Monoclinic Na3TaSeS3 from first principles

This crystal was modelled from Na3TaS4 (I-42m) by replacing 25% of the S by Se in an ordered pattern.

How was it computed?
r2SCAN: meta-GGA DFT, gave the structure
HSE06: hybrid DFT, relaxed for itself
PBEsol: plane-wave DFT, relaxed for itself

Computing times, on virtual CPUs of a shared Intel Xeon server
Method | k-points | One run
r2SCAN | 6×6×6 | 3.5 min on 2 CPUs
PBEsol | 6×6×6 | 4.6 min on 1 CPU
HISS | 3×3×3 | 3.5 min on 1 CPU
HSE06 | 3×3×3 | 3.3 min on 1 CPU
One run is the wall time to compute the 8-atom cell from scratch, at fixed geometry with those k-points, plus any analysis of its bands, orbitals and charges, which differs between methods. Semilocal runs correct the energies, forces and stresses of HISS and HSE06 for a coarse k-mesh, and a single run's time leaves them out.

The formation energy's elemental references include the S8 molecule. The HSE06 k-mesh is coarse, which can put its gap about 0.05 eV off.

What does the calculation predict?
Band gap (eV): r2SCAN gives 2.90, HSE06 gives 3.49, PBEsol gives 2.51
Formation energy (eV/atom): r2SCAN gives −1.283, HSE06 gives −1.203, PBEsol gives −1.041
Volume per atom (Å³): r2SCAN gives 29.04, HSE06 gives 29.40, PBEsol gives 28.80
Mean static permittivity: r2SCAN gives 5.8, PBEsol gives 6.3
Bulk modulus (GPa): HSE06 gives 23, PBEsol gives 23
Harmonic-mean electron mass (m_e): r2SCAN gives 1.121, HSE06 gives 1.007, PBEsol gives 1.016

In r2SCAN the gap is indirect; the valence edge is mainly S p and Se p; the conduction edge is mainly Ta d and Na s.

What is known of its stability?
At 0 K, r2SCAN finds no imaginary vibration at the zone centre, though the machine-learned potential SevenNet-0 finds it unstable, with imaginary vibration in a supercell of 64 atoms (down to 37i cm⁻¹).

Where are the atoms?
Monoclinic, Cm (No. 8), with a = 8.908 Å, b = 8.768 Å, c = 7.348 Å, β = 126.0°
Na 2a (0.005, 0, 0.994), 4b (0.008, 0.259, 0.509)
Se 2a (0.826, 0, 0.225)
S 4b (0.386, 0.213, 0.776), 2a (0.390, 0, 0.215)
Ta 2a (0.492, 0, 0.995)

Na has 3 S at 2.75 to 2.83 and 1 Se at 2.86 to 2.93 Å; Ta has 3 S at 2.27 to 2.28 and 1 Se at 2.41 Å.